Relaxed structures from a DFT study of F on O's site in ZnInGaO4 (R3m)

They can include metastable forms and reference structures, such as a clean host or a free molecule. Learned potentials proposed many of the starting structures, and made any amorphous part.

A periodic cell (FGa9In9O35Zn9, charge +1), relaxed in r2SCAN:
63
Lattice="-4.966 -8.6013 0 4.966 -8.6013 0 -1.6553 -4.7785 8.5883" pbc="T T T"
Zn 0.002 -5.733 0.007
Zn 0.016 -11.474 0.199
O -1.656 -12.436 0.537
O -3.314 -9.553 0.537
O 0.012 -9.547 0.537
O -0.001 -15.291 0.557
O 1.678 -12.434 0.56
O 3.311 -9.551 0.559
O -1.659 -6.676 0.557
O 1.666 -6.694 0.557
O -0.012 -3.822 0.557
O 0.009 -17.205 2.544
Ga -0.002 -15.293 2.518
O -1.653 -14.328 2.541
O 1.649 -14.339 2.542
Ga -1.664 -12.417 2.516
Ga 1.671 -12.429 2.55
O -3.311 -11.471 2.472
O 0.009 -11.47 2.461
O 3.314 -11.455 2.542
Ga -3.297 -9.561 2.5
Ga -0.007 -9.547 2.516
Ga 3.313 -9.549 2.52
O -1.651 -8.594 2.472
O 1.652 -8.602 2.542
Ga -1.654 -6.687 2.527
Ga 1.661 -6.69 2.52
O 0.013 -5.738 2.533
Ga 0.002 -3.82 2.527
O -1.657 -18.109 4.506
O -3.272 -15.312 4.508
O -0.041 -15.312 4.505
O -4.954 -12.418 4.485
O -1.65 -12.366 4.454
O 1.641 -12.413 4.492
O -3.262 -9.584 4.451
O -0.046 -9.587 4.455
O -1.653 -6.701 4.485
In 0.072 -17.242 5.442
In -1.656 -14.249 5.449
In 1.582 -8.64 5.449
In 1.654 -14.335 5.54
In 3.312 -11.464 5.541
In -0.001 -5.732 5.549
In -3.307 -11.463 5.562
In -0.007 -11.463 5.572
In -1.658 -8.604 5.563
O -3.287 -13.393 6.599
O -0.025 -13.397 6.594
O -4.974 -10.477 6.595
O -1.657 -10.509 6.628
O 1.659 -10.479 6.594
O -3.344 -7.652 6.595
O 0.025 -7.657 6.599
O -1.662 -4.773 6.601
F -1.657 -16.243 6.662
Zn -3.31 -13.365 8.578
Zn 0.01 -13.374 8.562
Zn -4.964 -10.516 8.571
Zn 1.658 -10.52 8.564
Zn -0.01 -7.65 8.578
Zn -3.304 -7.64 8.57
Zn -1.655 -4.776 8.567

A periodic cell (FGa9In9O35Zn9, charge -1), relaxed in r2SCAN:
63
Lattice="-4.966 -8.6013 0 4.966 -8.6013 0 -1.6553 -4.7785 8.5883" pbc="T T T"
Zn -0.004 -5.752 0
Zn 0.012 -11.46 0.206
O -0.006 -15.301 0.546
O -1.655 -12.452 0.548
O -3.319 -9.574 0.532
O 0.007 -9.538 0.534
O 1.673 -12.448 0.569
O 3.314 -9.571 0.554
O -1.669 -6.678 0.555
O 1.674 -6.697 0.552
O -0.009 -3.847 0.555
O 0 -11.473 2.449
O 0.011 -17.214 2.536
Ga -0.007 -15.304 2.509
Ga -1.669 -12.437 2.524
O -3.316 -11.485 2.474
O 3.312 -11.471 2.536
Ga -3.302 -9.577 2.499
Ga 3.314 -9.565 2.514
Ga -0.012 -9.549 2.516
O -1.661 -8.603 2.464
O 1.65 -8.611 2.54
Ga -1.664 -6.697 2.526
Ga 1.66 -6.699 2.511
O 0.007 -5.755 2.541
Ga -0.002 -3.836 2.526
O 1.637 -14.354 2.551
O -1.654 -14.344 2.564
Ga 1.664 -12.443 2.552
O -1.653 -18.136 4.49
O -3.287 -15.324 4.502
O -0.028 -15.329 4.509
O -4.955 -12.431 4.482
O -1.646 -12.396 4.468
O 1.642 -12.425 4.485
O -3.258 -9.602 4.453
O -0.05 -9.602 4.454
O -1.657 -6.718 4.486
In 0.067 -17.255 5.453
In -1.657 -14.286 5.484
In 3.316 -11.478 5.547
In 1.593 -8.649 5.452
In 1.655 -14.356 5.555
In -3.304 -11.486 5.574
In -0.005 -11.484 5.583
In -1.656 -8.613 5.587
In 0.001 -5.752 5.553
O -3.299 -13.403 6.611
O -0.007 -13.406 6.606
O -4.968 -10.494 6.595
O -1.654 -10.527 6.633
O 1.662 -10.493 6.588
O -3.339 -7.674 6.613
O 0.025 -7.675 6.608
O -1.659 -4.787 6.602
F -1.664 -16.318 6.688
Zn 1.663 -10.517 8.54
Zn -0.014 -19.114 8.555
Zn -3.33 -13.37 8.581
Zn 0.014 -13.383 8.565
Zn -3.308 -7.664 8.575
Zn -0.008 -7.669 8.571
Zn -1.654 -4.788 8.558

A periodic cell (FGa9In9O35Zn9, charge +1), relaxed in r2SCAN:
63
Lattice="-4.966 -8.6013 0 4.966 -8.6013 0 -1.6553 -4.7785 8.5883" pbc="T T T"
Zn -4.954 -8.61 0.015
Zn 1.654 -8.587 0.007
Zn 3.299 -5.738 0.008
F 1.658 -12.424 0.45
O -0.014 -15.299 0.558
O -1.673 -12.43 0.554
O -3.297 -9.566 0.554
O -0.002 -9.537 0.555
O 3.308 -9.541 0.559
O -1.634 -6.702 0.562
O 1.651 -6.687 0.56
O 0.02 -3.834 0.561
O 1.66 -14.279 2.41
O 0.056 -11.498 2.401
O 3.265 -11.499 2.41
O 0.002 -17.202 2.505
Ga 0.003 -15.284 2.531
O -1.649 -14.334 2.508
Ga -1.646 -12.425 2.524
O -3.306 -11.472 2.521
Ga -3.304 -9.559 2.526
Ga 0.007 -9.561 2.525
Ga 3.308 -9.561 2.532
O -1.648 -8.6 2.52
O 1.659 -8.604 2.512
Ga -1.649 -6.685 2.532
Ga 1.658 -6.689 2.524
O 0.003 -5.734 2.523
Ga 0.001 -3.828 2.532
Ga 1.657 -12.424 2.686
O -1.648 -18.192 4.473
O -3.303 -15.294 4.473
O 0.033 -15.281 4.472
O -4.996 -12.402 4.473
O -1.617 -12.405 4.463
O -3.315 -9.553 4.476
O 0.003 -9.599 4.464
O -1.689 -6.674 4.473
O 1.656 -12.424 4.557
In 0.003 -17.204 5.538
In -1.649 -14.327 5.521
In -3.305 -11.464 5.519
In -1.655 -8.606 5.52
In 1.652 -8.609 5.52
In -0.003 -5.732 5.527
In 1.656 -14.342 5.611
In -0.01 -11.462 5.617
In 3.317 -11.464 5.612
O -1.651 -16.248 6.603
O -3.311 -13.371 6.587
O -0.014 -13.389 6.633
O -4.953 -10.5 6.632
O -1.673 -10.5 6.616
O 1.656 -10.493 6.633
O -3.314 -7.661 6.631
O -0.007 -7.648 6.587
O -1.641 -4.786 6.638
Zn -1.813 -16.155 8.533
Zn -3.311 -13.379 8.556
Zn -4.96 -10.679 8.561
Zn -1.649 -10.516 8.577
Zn -3.168 -7.569 8.56
Zn -0.002 -7.647 8.555

A periodic cell (FGa9In9O35Zn9, charge -1), relaxed in r2SCAN:
63
Lattice="-4.966 -8.6013 0 4.966 -8.6013 0 -1.6553 -4.7785 8.5883" pbc="T T T"
Zn -1.637 -14.331 0.006
Zn -4.945 -8.589 0.029
Zn 1.636 -8.546 0.023
F 1.648 -12.382 0.217
O -0.007 -15.287 0.566
O -1.685 -12.418 0.555
O -3.296 -9.565 0.568
O -0.02 -9.507 0.567
O 3.298 -9.513 0.565
O -1.614 -6.716 0.559
O 1.666 -6.653 0.561
O 0.009 -3.807 0.568
O 1.665 -14.246 2.38
O 0.068 -11.499 2.373
O 3.238 -11.488 2.407
O -0.006 -17.195 2.481
Ga 0.004 -15.281 2.55
O -1.644 -14.32 2.535
Ga -1.644 -12.411 2.523
O -3.31 -11.464 2.536
Ga -3.312 -9.554 2.546
Ga 0.006 -9.553 2.529
Ga 3.299 -9.546 2.537
O 1.651 -8.578 2.502
Ga -1.644 -6.683 2.534
Ga 1.66 -6.668 2.532
O -0.001 -5.725 2.512
Ga -0.012 -3.813 2.535
O -1.658 -8.593 2.562
Ga 1.65 -12.423 2.727
O -1.641 -18.176 4.481
O -3.308 -15.283 4.479
O 0.047 -15.275 4.48
O -5.007 -12.398 4.468
O -1.605 -12.383 4.47
O 0.014 -9.604 4.463
O -3.34 -9.544 4.495
O -1.695 -6.653 4.476
O 1.651 -12.422 4.604
In -1.64 -14.314 5.52
In -3.297 -11.477 5.529
In -1.648 -8.596 5.498
In 1.659 -8.601 5.532
In -0.006 -5.72 5.541
In -0.006 -17.19 5.603
In -0.005 -11.457 5.65
In 3.312 -11.463 5.618
In 1.654 -14.341 5.654
O -1.661 -16.221 6.614
O -3.306 -13.38 6.588
O -0.015 -13.39 6.649
O -4.937 -10.527 6.628
O -1.672 -10.481 6.622
O 1.663 -10.476 6.641
O -3.294 -7.661 6.638
O -0.004 -7.644 6.586
O -1.638 -4.786 6.653
Zn -3.337 -13.371 8.547
Zn -1.825 -16.126 8.55
Zn -4.937 -10.651 8.584
Zn -1.646 -10.49 8.582
Zn -0.005 -7.637 8.55
Zn -3.182 -7.531 8.571

A periodic cell (FGa9In9O35Zn9, charge +1), relaxed in r2SCAN:
63
Lattice="-4.966 -8.6013 0 4.966 -8.6013 0 -1.6553 -4.7785 8.5883" pbc="T T T"
O -1.653 -12.424 0.548
O 1.657 -12.426 0.543
O -0.002 -9.558 0.549
O 1.662 -6.693 0.545
O -0.001 -15.336 0.619
O -3.348 -9.534 0.621
O 3.346 -9.536 0.617
O -1.657 -6.696 0.555
O 0.003 -3.82 0.555
F 0.003 -17.209 2.549
Ga 0 -15.155 2.533
O -1.674 -14.315 2.504
O 1.678 -14.316 2.507
Ga -1.646 -12.418 2.521
Ga 1.649 -12.419 2.515
O -3.3 -11.493 2.508
O 0.003 -11.468 2.494
O 3.306 -11.495 2.508
Ga -3.193 -9.623 2.541
Ga 0 -9.565 2.522
Ga 3.194 -9.624 2.535
O -1.628 -8.596 2.514
O 1.629 -8.594 2.5
Ga -1.642 -6.686 2.517
Ga 1.648 -6.685 2.515
O 0.004 -5.736 2.502
Ga 0.004 -3.835 2.517
O -1.625 -18.138 4.434
O -0.001 -15.331 4.431
O -3.343 -9.539 4.444
O -3.304 -15.297 4.465
O -4.962 -12.419 4.464
O -1.649 -12.423 4.477
O 1.648 -12.419 4.467
O 0.005 -9.562 4.478
O -1.658 -6.695 4.464
In -1.663 -14.334 5.543
In 1.658 -14.334 5.521
In -3.314 -11.474 5.548
In 3.311 -11.47 5.52
In -1.652 -8.594 5.546
In 1.65 -8.595 5.548
In 0.002 -5.735 5.524
In 0 -17.203 5.601
In 0 -11.469 5.558
O -1.658 -16.244 6.599
O -3.324 -13.385 6.609
O 0.007 -13.4 6.6
O -4.979 -10.52 6.612
O -1.671 -10.502 6.598
O 1.677 -10.509 6.601
O -3.311 -7.63 6.61
O -0.003 -7.629 6.612
O -1.657 -4.776 6.589
Zn -1.656 -4.779 8.519
Zn -1.657 -16.245 8.571
Zn -3.312 -13.382 8.571
Zn -0.001 -13.383 8.571
Zn -4.963 -10.522 8.581
Zn -1.655 -10.513 8.57
Zn 1.656 -10.511 8.57
Zn -3.301 -7.644 8.58
Zn 0.001 -7.642 8.576

A periodic cell (FGa9In9O35Zn9, charge -1), relaxed in r2SCAN:
63
Lattice="-4.966 -8.6013 0 4.966 -8.6013 0 -1.6553 -4.7785 8.5883" pbc="T T T"
Zn -3.257 -11.428 0.018
Zn 1.626 -8.551 0.007
Zn 3.262 -11.443 0.055
O 0.001 -15.326 0.418
O -1.634 -12.456 0.504
O 1.61 -12.463 0.49
O -0.012 -9.563 0.531
O -1.634 -6.64 0.531
O 1.631 -6.636 0.538
O -3.294 -9.49 0.557
O 3.3 -9.488 0.574
O 0.015 -3.725 0.557
Ga 0.023 -15.55 2.508
O -1.608 -14.381 2.483
O 1.627 -14.375 2.483
Ga -1.579 -12.498 2.508
Ga 1.582 -12.503 2.507
O -3.121 -11.507 2.498
O 0.005 -11.462 2.487
O 3.128 -11.528 2.458
F -4.966 -10.166 2.549
Ga -0.006 -9.56 2.515
Ga 3.183 -9.564 2.519
Ga -3.193 -9.527 2.514
O -1.583 -8.536 2.477
O 1.586 -8.545 2.486
Ga -1.642 -6.622 2.511
Ga 1.652 -6.623 2.512
O 0.005 -5.634 2.495
Ga 0.009 -3.659 2.51
O -1.675 -18.09 4.445
O -4.968 -12.349 4.445
O -3.319 -15.255 4.466
O 0.004 -15.312 4.547
O -1.619 -12.442 4.494
O 1.621 -12.443 4.491
O -0.012 -9.551 4.475
O -3.286 -9.468 4.454
O -1.644 -6.663 4.47
In 1.644 -14.33 5.548
In -3.287 -11.429 5.483
In 3.29 -11.443 5.505
In 1.634 -8.57 5.538
In 0.004 -5.686 5.502
In 0.004 -17.181 5.596
In -1.647 -14.323 5.55
In -0.005 -11.46 5.56
In -1.643 -8.557 5.57
O -1.688 -16.232 6.6
O -0.001 -13.361 6.642
O -3.319 -13.336 6.583
O -4.962 -10.501 6.557
O -1.663 -10.475 6.607
O 1.652 -10.489 6.577
O 0.008 -7.592 6.617
O -1.649 -4.765 6.562
O -3.294 -7.622 6.657
Zn -4.983 -10.54 8.547
Zn -1.653 -4.787 8.523
Zn -1.665 -16.25 8.561
Zn -3.288 -13.322 8.552
Zn 1.678 -10.535 8.564
Zn -1.659 -10.42 8.586

A periodic cell (FGa25In25O99Zn25, charge +1), relaxed in r2SCAN:
175
Lattice="-8.2766 -4.7785 8.5883 0 9.557 8.5883 -8.2766 4.7785 -8.5883" pbc="T T T"
Ga -9.931 3.823 -6.06
Ga -6.622 3.823 -6.06
O -8.276 4.778 -6.064
Ga -8.276 6.689 -6.061
O -9.93 3.824 -4.104
O -6.625 3.825 -4.104
O -8.277 6.688 -4.104
In -13.248 1.91 -3.035
In -9.937 1.908 -3.046
In -6.619 1.908 -3.048
In -3.307 1.909 -3.036
In -11.594 4.776 -3.049
In -8.277 4.779 -3.043
In -4.962 4.778 -3.047
In -9.934 7.652 -3.049
In -6.621 7.652 -3.046
In -8.278 10.518 -3.035
O -11.586 2.869 -1.982
O -8.279 2.868 -1.972
O -4.969 2.869 -1.982
O -9.933 5.735 -1.972
O -6.623 5.736 -1.971
O -8.278 8.6 -1.982
Zn -10.099 5.831 -0.052
Zn -8.278 2.685 -0.047
Zn -11.611 2.855 -0.017
Zn -4.945 2.855 -0.02
Zn -6.467 5.825 -0.045
Zn -8.278 8.629 -0.018
F -8.276 4.779 0.421
O -13.251 1.907 0.561
O -9.954 1.899 0.557
O -6.602 1.9 0.557
O -3.305 1.908 0.561
O -11.61 4.768 0.557
O -4.947 4.767 0.557
O -9.934 7.67 0.557
O -6.622 7.67 0.557
O -8.277 10.523 0.561
O -8.277 2.931 2.407
O -9.877 5.703 2.409
O -6.677 5.702 2.407
Ga -11.588 -0.954 2.531
Ga -8.276 -0.951 2.534
Ga -4.965 -0.954 2.531
O -13.243 0 2.519
O -9.931 0.013 2.511
O -6.622 0.013 2.511
O -3.309 0 2.521
Ga -13.247 1.909 2.527
Ga -9.934 1.919 2.531
Ga -6.619 1.919 2.532
Ga -3.307 1.909 2.528
O -14.898 2.866 2.518
O -11.586 2.868 2.505
O -4.967 2.867 2.51
O -1.655 2.866 2.52
Ga -14.897 4.777 2.531
Ga -11.582 4.773 2.532
Ga -4.972 4.772 2.532
Ga -1.657 4.777 2.531
O -13.231 5.728 2.512
O -3.322 5.728 2.511
Ga -13.238 7.643 2.534
Ga -9.924 7.644 2.532
Ga -6.63 7.644 2.531
Ga -3.315 7.643 2.533
O -11.577 8.594 2.512
O -8.277 8.6 2.506
O -4.977 8.593 2.51
Ga -11.585 10.512 2.531
Ga -8.277 10.517 2.527
Ga -4.968 10.512 2.531
O -9.931 11.469 2.518
O -6.622 11.469 2.519
Ga -8.278 4.779 2.692
O -11.583 -0.953 4.48
O -8.277 -0.952 4.481
O -4.973 -0.953 4.48
O -13.239 1.915 4.48
O -9.899 1.936 4.472
O -6.656 1.935 4.473
O -3.317 1.915 4.481
O -14.895 4.784 4.48
O -11.551 4.796 4.473
O -5.004 4.797 4.473
O -1.661 4.783 4.48
O -13.241 7.645 4.481
O -9.929 7.605 4.473
O -6.627 7.605 4.472
O -3.315 7.644 4.481
O -11.59 10.507 4.48
O -8.278 10.508 4.48
O -4.966 10.507 4.48
O -8.278 4.779 4.561
In -9.93 0 5.548
In -6.625 0 5.549
In -11.583 2.871 5.544
In -4.972 2.871 5.545
In -13.241 5.738 5.548
In -3.313 5.737 5.549
In -11.59 8.598 5.549
In -8.278 8.596 5.544
In -4.966 8.599 5.548
In -8.277 -2.868 5.557
In -8.278 2.856 5.628
In -9.943 5.741 5.628
In -6.612 5.74 5.628
In -14.9 8.602 5.556
In -1.655 8.602 5.557
O -9.933 -1.908 6.612
O -6.622 -1.908 6.613
O -8.278 0.942 6.63
O -11.583 0.961 6.607
O -4.971 0.961 6.608
O -13.237 3.825 6.608
O -9.946 3.816 6.643
O -6.609 3.816 6.643
O -3.318 3.824 6.608
O -14.896 6.688 6.612
O -11.601 6.698 6.631
O -8.278 6.706 6.643
O -4.955 6.698 6.63
O -1.659 6.689 6.613
O -13.241 9.556 6.612
O -9.931 9.551 6.608
O -6.624 9.551 6.607
O -3.314 9.556 6.612
Zn -9.927 -1.917 8.58
Zn -6.628 -1.916 8.58
Zn -8.278 0.949 8.599
Zn -11.559 0.957 8.577
Zn -4.998 0.957 8.578
Zn -13.227 3.847 8.578
Zn -9.936 3.82 8.611
Zn -6.619 3.821 8.611
Zn -3.328 3.85 8.578
Zn -14.899 6.698 8.58
Zn -11.593 6.693 8.6
Zn -8.277 6.694 8.611
Zn -4.961 6.694 8.599
Zn -1.654 6.699 8.58
Zn -9.946 9.531 8.578
Zn -6.608 9.531 8.577
Zn -13.25 9.554 8.58
Zn -3.303 9.556 8.58
O -8.278 -2.87 9.15
O -9.93 -0.008 9.154
O -6.626 -0.008 9.153
O -11.597 2.861 9.152
O -8.277 2.862 9.152
O -4.957 2.862 9.152
O -13.249 5.741 9.154
O -9.936 5.737 9.152
O -6.618 5.737 9.152
O -3.306 5.743 9.153
O -14.901 8.603 9.151
O -11.597 8.603 9.154
O -8.277 8.613 9.152
O -4.957 8.603 9.154
O -1.653 8.604 9.15
O -8.276 0.953 11.104
Ga -8.277 2.866 11.122
O -9.936 3.82 11.1
O -6.617 3.82 11.1
Ga -9.933 5.734 11.122
Ga -6.62 5.735 11.122
O -11.589 6.691 11.104
O -8.276 6.694 11.1
O -4.964 6.691 11.104
O -8.278 2.869 13.07
O -9.931 5.734 13.07
O -6.623 5.734 13.07
O -8.277 4.779 15.203
Zn -8.277 4.779 17.17

A periodic cell (FGa9In9O35Zn9, charge +1), relaxed in HSE06:
63
Lattice="-4.966 -8.6013 0 4.966 -8.6013 0 -1.6553 -4.7785 8.5883" pbc="T T T"
Zn -4.956 -8.607 0.01
Zn 1.649 -8.592 0
Zn 3.3 -5.733 0.001
F 1.657 -12.423 0.416
O -0.009 -15.294 0.563
O -1.668 -12.423 0.561
O -3.299 -9.564 0.56
O -0.007 -9.547 0.561
O 3.309 -9.547 0.564
O -1.639 -6.701 0.568
O 1.652 -6.688 0.563
O 0.019 -3.831 0.568
O 1.659 -14.272 2.422
O 0.062 -11.503 2.418
O 3.259 -11.501 2.423
O 0.003 -17.203 2.508
Ga 0.002 -15.286 2.533
O -1.65 -14.335 2.514
Ga -1.645 -12.428 2.529
O -3.306 -11.474 2.53
Ga -3.304 -9.56 2.529
Ga 0.009 -9.562 2.529
Ga 3.307 -9.56 2.533
O -1.648 -8.601 2.529
O 1.659 -8.604 2.515
Ga -1.649 -6.686 2.535
Ga 1.657 -6.69 2.526
O 0.002 -5.734 2.527
Ga 0 -3.829 2.535
Ga 1.659 -12.424 2.707
O -1.648 -18.187 4.474
O -3.306 -15.293 4.475
O 0.03 -15.281 4.474
O -4.994 -12.405 4.476
O -1.621 -12.409 4.468
O -3.315 -9.554 4.481
O 0.004 -9.594 4.468
O -1.685 -6.674 4.475
O 1.657 -12.424 4.568
In 0.002 -17.202 5.537
In -1.651 -14.329 5.521
In -3.306 -11.467 5.519
In -1.653 -8.604 5.519
In 1.653 -8.606 5.52
In -0.002 -5.731 5.532
In 1.655 -14.344 5.609
In -0.01 -11.461 5.614
In 3.319 -11.462 5.609
O -1.653 -16.247 6.587
O -3.311 -13.371 6.581
O -0.016 -13.388 6.618
O -4.954 -10.503 6.617
O -1.672 -10.502 6.603
O 1.656 -10.492 6.618
O -3.311 -7.658 6.617
O -0.006 -7.647 6.58
O -1.643 -4.784 6.625
Zn -1.808 -16.159 8.522
Zn -3.313 -13.379 8.557
Zn -4.959 -10.679 8.551
Zn -1.65 -10.516 8.573
Zn -3.164 -7.569 8.551
Zn -0.002 -7.644 8.557

A periodic cell (FGa9In9O35Zn9, net moment 1 μB), relaxed in HSE06:
63
Lattice="-4.966 -8.6013 0 4.966 -8.6013 0 -1.6553 -4.7785 8.5883" pbc="T T T"
Zn -4.954 -8.607 0.019
Zn 1.649 -8.592 0.007
Zn 3.301 -5.731 0.008
F 1.649 -12.419 0.37
O -0.011 -15.295 0.564
O -1.671 -12.421 0.564
O -3.294 -9.566 0.565
O -0.009 -9.544 0.563
O 3.31 -9.544 0.565
O -1.634 -6.706 0.569
O 1.652 -6.687 0.566
O 0.026 -3.832 0.569
O 1.66 -14.261 2.406
O 0.067 -11.505 2.413
O 3.251 -11.506 2.408
O 0.003 -17.202 2.505
Ga 0.002 -15.283 2.537
O -1.65 -14.333 2.513
Ga -1.645 -12.425 2.532
O -3.307 -11.472 2.541
Ga -3.304 -9.559 2.536
Ga 0.007 -9.562 2.532
Ga 3.307 -9.56 2.537
O -1.648 -8.6 2.54
O 1.657 -8.604 2.514
Ga -1.649 -6.684 2.538
Ga 1.657 -6.689 2.529
O 0.002 -5.733 2.529
Ga 0.001 -3.828 2.538
Ga 1.658 -12.423 2.733
O -1.646 -18.192 4.476
O -3.304 -15.292 4.476
O 0.036 -15.278 4.475
O -5.001 -12.403 4.477
O -1.614 -12.407 4.471
O -3.318 -9.55 4.489
O 0.007 -9.597 4.471
O -1.69 -6.667 4.477
O 1.66 -12.424 4.581
In 0.001 -17.2 5.549
In -1.649 -14.33 5.523
In -3.307 -11.469 5.52
In -1.651 -8.6 5.52
In 1.656 -8.605 5.522
In -0.002 -5.731 5.531
In 1.657 -14.345 5.627
In -0.009 -11.46 5.626
In 3.322 -11.461 5.627
O -1.654 -16.245 6.592
O -3.309 -13.371 6.58
O -0.015 -13.388 6.627
O -4.95 -10.505 6.627
O -1.671 -10.5 6.606
O 1.658 -10.491 6.627
O -3.307 -7.659 6.627
O -0.004 -7.647 6.58
O -1.638 -4.785 6.636
Zn -1.799 -16.163 8.532
Zn -3.312 -13.38 8.552
Zn -4.956 -10.671 8.566
Zn -1.65 -10.515 8.573
Zn -3.168 -7.573 8.566
Zn 0.001 -7.643 8.551

A periodic cell (FGa9In9O35Zn9, charge +1), relaxed in DD-RSH-CAM:
63
Lattice="-4.966 -8.6013 0 4.966 -8.6013 0 -1.6553 -4.7785 8.5883" pbc="T T T"
Zn -4.958 -8.605 0.013
Zn 1.65 -8.595 0.003
Zn 3.303 -5.732 0.003
F 1.659 -12.424 0.423
O -0.001 -15.292 0.572
O -1.661 -12.418 0.57
O -3.3 -9.563 0.569
O -0.008 -9.555 0.57
O 3.311 -9.555 0.572
O -1.645 -6.699 0.576
O 1.654 -6.689 0.572
O 0.014 -3.827 0.576
O 1.659 -14.269 2.432
O 0.064 -11.504 2.43
O 3.257 -11.503 2.433
O 0.003 -17.203 2.505
Ga 0 -15.286 2.535
O -1.65 -14.335 2.51
Ga -1.646 -12.429 2.532
O -3.306 -11.474 2.528
Ga -3.304 -9.56 2.532
Ga 0.01 -9.562 2.531
Ga 3.307 -9.558 2.535
O -1.648 -8.602 2.527
O 1.659 -8.605 2.51
Ga -1.648 -6.686 2.537
Ga 1.657 -6.69 2.529
O 0.002 -5.734 2.522
Ga 0.001 -3.83 2.538
Ga 1.659 -12.424 2.72
O -1.649 -18.183 4.472
O -3.307 -15.292 4.474
O 0.026 -15.282 4.472
O -4.991 -12.407 4.474
O -1.625 -12.411 4.467
O -3.315 -9.554 4.482
O 0.004 -9.589 4.466
O -1.682 -6.675 4.474
O 1.657 -12.424 4.569
In 0.002 -17.202 5.53
In -1.653 -14.328 5.517
In -3.306 -11.468 5.515
In -1.653 -8.604 5.515
In 1.652 -8.605 5.516
In -0.003 -5.731 5.529
In 1.655 -14.344 5.6
In -0.011 -11.461 5.605
In 3.32 -11.461 5.6
O -1.654 -16.246 6.578
O -3.311 -13.37 6.573
O -0.015 -13.387 6.606
O -4.957 -10.506 6.607
O -1.669 -10.503 6.592
O 1.656 -10.494 6.606
O -3.311 -7.654 6.607
O -0.007 -7.647 6.572
O -1.645 -4.782 6.614
Zn -1.79 -16.169 8.526
Zn -3.311 -13.379 8.564
Zn -4.958 -10.663 8.553
Zn -1.65 -10.516 8.577
Zn -3.176 -7.577 8.554
Zn -0.001 -7.645 8.564

A periodic cell (FGa9In9O35Zn9, net moment 1 μB), relaxed in DD-RSH-CAM:
63
Lattice="-4.966 -8.6013 0 4.966 -8.6013 0 -1.6553 -4.7785 8.5883" pbc="T T T"
Zn -4.956 -8.605 0.021
Zn 1.651 -8.594 0.009
Zn 3.303 -5.732 0.01
F 1.651 -12.42 0.381
O -0.005 -15.293 0.574
O -1.666 -12.419 0.573
O -3.296 -9.564 0.574
O 3.311 -9.55 0.574
O -0.008 -9.549 0.573
O -1.64 -6.702 0.577
O 1.652 -6.687 0.576
O 0.02 -3.828 0.577
O 1.66 -14.259 2.416
O 0.069 -11.506 2.425
O 3.249 -11.507 2.418
O 0.002 -17.202 2.503
Ga 0.001 -15.283 2.539
O -1.65 -14.333 2.509
Ga -1.646 -12.426 2.535
O -3.307 -11.471 2.537
Ga -3.304 -9.559 2.538
Ga 0.008 -9.561 2.535
Ga 3.306 -9.558 2.539
O -1.649 -8.599 2.536
O 1.657 -8.604 2.51
Ga -1.648 -6.684 2.539
Ga 1.658 -6.689 2.532
O 0.002 -5.733 2.524
Ga 0.001 -3.829 2.54
Ga 1.657 -12.423 2.742
O -1.648 -18.19 4.474
O -3.305 -15.292 4.474
O 0.033 -15.278 4.473
O -4.998 -12.405 4.475
O -1.618 -12.409 4.471
O -3.316 -9.551 4.49
O 0.007 -9.593 4.47
O -1.686 -6.668 4.474
O 1.66 -12.424 4.581
In -0.001 -17.199 5.542
In -1.649 -14.331 5.52
In -3.307 -11.471 5.518
In -1.649 -8.598 5.518
In 1.656 -8.604 5.52
In -0.001 -5.731 5.53
In 1.658 -14.345 5.618
In -0.008 -11.46 5.617
In 3.322 -11.462 5.618
O -1.654 -16.245 6.585
O -3.308 -13.372 6.572
O -0.014 -13.387 6.615
O -4.953 -10.505 6.615
O -1.668 -10.502 6.595
O 1.658 -10.493 6.615
O -3.307 -7.656 6.615
O -0.003 -7.647 6.573
O -1.64 -4.784 6.624
Zn -1.786 -16.171 8.537
Zn -3.31 -13.38 8.558
Zn -4.958 -10.656 8.568
Zn -1.65 -10.515 8.576
Zn -3.18 -7.579 8.567
Zn 0.001 -7.644 8.558
